Relaxed structures: Ga2SSeTe

In Ga2SSeTe, one S atom in 6 was replaced by P or Cl. All runs used one cell of 30 atoms, in which the atoms and the lattice relaxed.

Ga2SSeTe (Cm), relaxed in r2SCAN+SOC (our DFT code):
{"group": "Cm", "cell": {"a": 12.825, "b": 3.933, "c": 5.788, "beta": 113.94}, "sites": [["Ga", "2a", 0.1569, 0, 0.151], ["Ga", "2a", 0.3341, 0.5, 0.859], ["S", "2a", 0.1672, 0.5, 0.9233], ["Se", "2a", 0.4964, 0.5, 0.2454], ["Te", "2a", 0.3454, 0, 0.5713]]}

P substituting for S in Ga2SSeTe (Cm), 1 in 6, relaxed in r2SCAN (our DFT code):
30
Lattice="-4.0306 -5.8166 -5.3292 4.0306 -5.8166 5.3292 -4.8279 0 10.6166" pbc="T T T"
Ga -1.812 -7.749 -0.752
Ga -1.893 -3.878 -0.718
S -4.094 -7.766 -0.401
Ga -4.767 -5.704 0.696
Se -0.629 -7.756 1.304
Se -0.618 -3.878 1.303
Te -3.408 -5.824 3.019
Te -3.408 -1.932 3.019
Te -3.394 -9.694 3.054
Ga -4.213 -3.878 4.547
Ga -4.223 -7.74 4.587
Ga 2.219 -5.823 4.578
P -0.16 -9.694 4.684
S -6.522 -7.754 4.906
S -0.064 -5.806 4.928
S -6.514 -3.878 4.91
Ga -0.736 -7.868 6.025
Ga -7.179 -5.816 6.135
Ga -0.73 -3.878 6.114
Se -3.034 -7.691 6.623
Se 3.401 -5.816 6.633
Se -3.038 -3.878 6.604
Se -3.034 -0.065 6.623
Te -5.752 -9.694 8.352
Te -5.756 -5.805 8.357
Te -5.756 -1.95 8.357
Ga -0.192 -5.833 9.916
S -2.492 -5.818 10.235
Ga -3.148 -7.757 11.464
Ga -3.152 -3.878 11.453

P substituting for S in Ga2SSeTe (Cm), 1 in 6, relaxed in PBEsol (our DFT code):
30
Lattice="-3.9925 -5.7576 -5.2427 3.9925 -5.7576 5.2427 -4.739 0 10.4114" pbc="T T T"
Ga -1.789 -7.672 -0.734
Ga -1.875 -3.838 -0.705
Ga -4.711 -5.646 0.666
Se -0.65 -7.681 1.35
Se -0.643 -3.838 1.344
Te -3.285 -5.765 2.934
Te -3.285 -1.912 2.934
Te -3.261 -9.596 2.978
P -0.184 -9.596 4.521
Ga -4.158 -7.66 4.498
Ga 2.204 -5.762 4.509
Ga -4.151 -3.838 4.455
S -0.085 -5.746 4.778
S -0.085 -1.93 4.778
Ga -0.718 -7.789 5.909
Ga -7.077 -5.756 6.012
Ga -0.712 -3.838 6.008
Se -3.018 -3.838 6.539
Se -3.006 -7.601 6.558
Se 3.342 -5.754 6.592
Se -3.006 -0.076 6.558
Te -5.577 -9.596 8.173
Te -5.589 -5.744 8.181
Te -5.589 -1.932 8.181
Ga -0.166 -5.775 9.741
S -2.462 -9.596 9.988
S -2.469 -5.759 9.987
S -2.469 -1.918 9.987
Ga -3.089 -3.838 11.248
Ga -3.084 -7.679 11.255

P substituting for S in Ga2SSeTe (Cm), 1 in 6, relaxed in vdW-DF2 (VASP):
30
Lattice="-4.1722 -6.057 -5.5164 4.1722 -6.057 5.5164 -4.9478 0 10.9519" pbc="T T T"
Ga -1.865 -8.075 -0.787
Ga -1.957 -4.038 -0.75
Ga -4.914 -5.925 0.711
Se -0.664 -8.072 1.372
Se -0.658 -4.038 1.376
Te -3.466 -10.095 3.138
Te -3.475 -6.063 3.109
Te -3.475 -2.013 3.109
Ga -4.35 -8.059 4.715
Ga 2.307 -6.058 4.73
Ga -4.334 -4.038 4.679
P -0.166 -10.095 4.805
S -0.06 -6.043 5.052
S -0.06 -2.033 5.052
Ga -0.742 -8.208 6.228
Ga -7.384 -6.056 6.337
Ga -0.729 -4.038 6.306
Se -3.128 -8.005 6.846
Se -3.125 -4.038 6.83
Se -3.128 -0.071 6.846
Se 3.508 -6.061 6.888
Te -5.858 -10.095 8.609
Te -5.875 -6.045 8.619
Te -5.875 -2.031 8.619
Ga -0.178 -6.074 10.231
S -2.549 -10.095 10.548
S -2.561 -6.058 10.544
S -2.561 -2.018 10.544
Ga -3.221 -4.038 11.846
Ga -3.212 -8.077 11.854

P substituting for S in Ga2SSeTe (Cm), 1 in 6, relaxed in r2SCAN+SOC (our DFT code):
30
Lattice="-4.0316 -5.8202 -5.3289 4.0316 -5.8202 5.3289 -4.8261 0 10.6136" pbc="T T T"
Ga -1.811 -7.754 -0.75
Ga -1.893 -3.88 -0.718
S -4.094 -7.771 -0.403
Ga -4.768 -5.708 0.693
Se -0.629 -7.761 1.306
Se -0.619 -3.88 1.303
Te -3.408 -5.827 3.017
Te -3.408 -1.933 3.017
Te -3.393 -9.7 3.052
Ga -4.212 -3.88 4.547
Ga -4.221 -7.744 4.586
Ga 2.221 -5.826 4.579
P -0.159 -9.7 4.683
S -6.521 -7.759 4.903
S -0.062 -5.81 4.926
S -6.513 -3.88 4.908
Ga -0.737 -7.873 6.022
Ga -7.179 -5.819 6.131
Ga -0.729 -3.88 6.11
Se -3.033 -7.696 6.622
Se 3.403 -5.819 6.634
Se -3.036 -3.88 6.603
Se -3.033 -0.064 6.622
Te -5.751 -9.7 8.349
Te -5.755 -5.809 8.354
Te -5.755 -1.951 8.354
Ga -0.19 -5.836 9.915
S -2.49 -5.822 10.232
Ga -3.151 -3.88 11.449
Ga -3.147 -7.761 11.46

P substituting for S in Ga2SSeTe (Cm), 1 in 6, relaxed in HSE06 (our DFT code):
30
Lattice="-4.0361 -5.8237 -5.3649 4.0361 -5.8237 5.3649 -4.813 0 10.6713" pbc="T T T"
Ga -1.801 -7.759 -0.761
Ga -1.891 -3.882 -0.729
S -4.083 -7.776 -0.39
Ga -4.767 -5.712 0.697
Se -0.632 -7.768 1.302
Se -0.627 -3.882 1.297
Te -3.41 -5.83 3.025
Te -3.41 -1.935 3.025
Te -3.389 -9.706 3.066
Ga -4.214 -7.748 4.6
Ga 2.235 -5.83 4.604
Ga -4.201 -3.882 4.562
P -0.158 -9.706 4.717
S -6.511 -7.763 4.945
S -0.047 -5.812 4.975
S -6.499 -3.882 4.951
Ga -0.731 -7.877 6.062
Ga -7.168 -5.823 6.169
Ga -0.716 -3.882 6.153
Se -3.034 -7.689 6.642
Se -3.032 -3.882 6.623
Se -3.034 -0.076 6.642
Se 3.404 -5.82 6.666
Te -5.743 -9.706 8.386
Te -5.744 -5.812 8.392
Te -5.744 -1.953 8.392
Ga -0.178 -5.84 9.965
S -2.475 -5.825 10.31
Ga -3.132 -7.766 11.534
Ga -3.14 -3.882 11.521

Cl substituting for S in Ga2SSeTe (Cm), 1 in 6, relaxed in r2SCAN (our DFT code):
30
Lattice="-4.0415 -6.07 -5.3056 4.0415 -6.07 5.3056 -4.721 0 10.4796" pbc="T T T"
Ga -1.776 -8.104 -0.753
Ga -1.622 -4.047 -0.833
Cl -3.967 -4.047 -0.317
Ga -4.798 -6.36 0.818
Se -0.624 -8.09 1.295
Se -0.613 -4.047 1.276
Te -3.342 -10.117 3
Te -3.331 -6.084 2.986
Te -3.331 -2.009 2.986
Ga -4.165 -8.091 4.478
Ga -4.183 -4.047 4.454
Ga 2.266 -6.059 4.552
S -0.054 -5.992 4.842
S -0.054 -2.101 4.842
Ga -7.104 -6.075 5.911
Ga -0.757 -7.803 6.123
Ga -0.702 -4.047 6.052
Se -3.008 -12.082 6.545
Se -3.008 -8.151 6.545
Se -3.001 -4.047 6.506
Se 3.417 -6.073 6.601
Te -5.719 -10.117 8.22
Te -5.714 -6.109 8.187
Te -5.714 -1.984 8.187
Ga -0.124 -6.072 9.784
S -2.417 -10.117 10.103
S -2.406 -6.064 10.104
S -2.406 -2.029 10.104
Ga -3.063 -8.088 11.216
Ga -3.038 -4.047 11.242

Cl substituting for S in Ga2SSeTe (Cm), 1 in 6, relaxed in PBEsol (our DFT code):
30
Lattice="-4 -6.0163 -5.2196 4 -6.0163 5.2196 -4.6267 0 10.2747" pbc="T T T"
Ga -1.602 -4.011 -0.825
Ga -1.755 -8.031 -0.748
Cl -3.955 -4.011 -0.343
Ga -4.735 -6.296 0.796
Se -0.651 -8.02 1.332
Se -0.641 -4.011 1.315
Te -3.21 -10.027 2.923
Te -3.194 -6.034 2.911
Te -3.194 -1.988 2.911
Ga -4.097 -8.02 4.383
Ga -4.107 -4.011 4.355
Ga 2.245 -6.007 4.471
S -0.074 -5.939 4.691
S -0.074 -2.083 4.691
Ga -6.997 -6.022 5.792
Ga -0.677 -4.011 5.943
Ga -0.735 -7.742 6.016
Se -2.974 -4.011 6.439
Se -2.99 -8.082 6.483
Se 3.349 -6.018 6.552
Te -5.537 -10.027 8.039
Te -5.523 -6.06 8.003
Te -5.523 -1.961 8.003
Ga -0.097 -6.018 9.603
S -2.391 -10.027 9.855
S -2.385 -6.011 9.853
S -2.385 -2.011 9.853
Ga -2.997 -8.016 11.011
Ga -2.975 -4.011 11.034
Se 1.01 -5.956 11.703

Cl substituting for S in Ga2SSeTe (Cm), 1 in 6, relaxed in vdW-DF2 (VASP):
30
Lattice="-4.1841 -6.3057 -5.4983 4.1841 -6.3057 5.4983 -4.8473 0 10.8296" pbc="T T T"
Ga -1.655 -4.204 -0.888
Ga -1.837 -8.413 -0.788
Cl -4.092 -4.204 -0.432
Ga -4.975 -6.627 0.871
Se -0.661 -4.204 1.334
Se -0.675 -8.407 1.366
Te -3.383 -10.509 3.092
Te -3.378 -6.319 3.074
Te -3.378 -2.088 3.074
Ga -4.285 -8.408 4.611
Ga -4.302 -4.204 4.593
Ga 2.347 -6.3 4.711
S -0.065 -6.223 4.987
S -0.065 -2.184 4.987
Ga -7.329 -6.312 6.126
Ga -0.72 -4.204 6.289
Ga -0.79 -8.087 6.37
Se -3.128 -8.478 6.79
Se -3.113 -4.204 6.755
Se 3.509 -6.307 6.864
Te -5.812 -6.356 8.445
Te -5.812 -2.052 8.445
Te -5.84 -10.509 8.492
Ga -0.101 -6.306 10.109
S -2.479 -10.509 10.41
S -2.468 -6.296 10.41
S -2.468 -2.111 10.41
Ga -3.145 -8.402 11.624
Ga -3.118 -4.204 11.649
Se 1.056 -6.235 12.288

Cl substituting for S in Ga2SSeTe (Cm), 1 in 6, relaxed in r2SCAN+SOC (our DFT code):
30
Lattice="-4.0426 -6.0734 -5.3072 4.0426 -6.0734 5.3072 -4.7224 0 10.4828" pbc="T T T"
Ga -1.776 -8.109 -0.753
Ga -1.623 -4.049 -0.833
Cl -3.968 -4.049 -0.317
Ga -4.799 -6.364 0.816
Se -0.623 -8.094 1.296
Se -0.612 -4.049 1.276
Te -3.344 -10.122 3.001
Te -3.334 -6.088 2.987
Te -3.334 -2.01 2.987
Ga -4.167 -8.096 4.48
Ga -4.185 -4.049 4.457
Ga 2.267 -6.062 4.554
S -0.054 -5.995 4.844
S -0.054 -2.103 4.844
Ga -7.106 -6.079 5.911
Ga -0.757 -7.807 6.123
Ga -0.702 -4.049 6.053
Se -3.008 -12.09 6.547
Se -3.008 -8.155 6.547
Se -3.002 -4.049 6.508
Se 3.42 -6.077 6.603
Te -5.722 -10.122 8.223
Te -5.717 -6.113 8.189
Te -5.717 -1.985 8.189
Ga -0.124 -6.076 9.788
S -2.417 -10.122 10.107
S -2.406 -6.068 10.108
S -2.406 -2.03 10.108
Ga -3.063 -8.093 11.218
Ga -3.038 -4.049 11.243

Cl substituting for S in Ga2SSeTe (Cm), 1 in 6, relaxed in HSE06 (our DFT code):
30
Lattice="-4.0503 -6.069 -5.3545 4.0503 -6.069 5.3545 -4.7228 0 10.5697" pbc="T T T"
Ga -1.608 -4.046 -0.867
Ga -1.78 -8.103 -0.772
Cl -3.946 -4.046 -0.317
Ga -4.804 -6.337 0.812
Se -0.638 -8.087 1.286
Se -0.623 -4.046 1.259
Te -3.364 -10.115 3.018
Te -3.352 -6.085 3.01
Te -3.352 -2.007 3.01
Ga -4.163 -8.091 4.513
Ga -4.177 -4.046 4.487
Ga 2.27 -6.058 4.582
S -6.448 -8.099 4.868
S -0.042 -5.993 4.905
S -6.456 -4.046 4.869
S -0.042 -2.099 4.905
Ga -7.119 -6.075 5.987
Ga -0.696 -4.046 6.1
Ga -0.754 -7.824 6.166
Se -3.004 -4.046 6.543
Se -3.021 -8.143 6.587
Se 3.412 -6.074 6.641
Te -5.708 -6.117 8.249
Te -5.708 -1.975 8.249
Te -5.719 -10.115 8.29
Ga -0.113 -6.07 9.867
S -2.397 -6.062 10.222
Ga -3.069 -8.086 11.341
Ga -3.041 -4.046 11.369
Se 1.029 -6.018 11.942
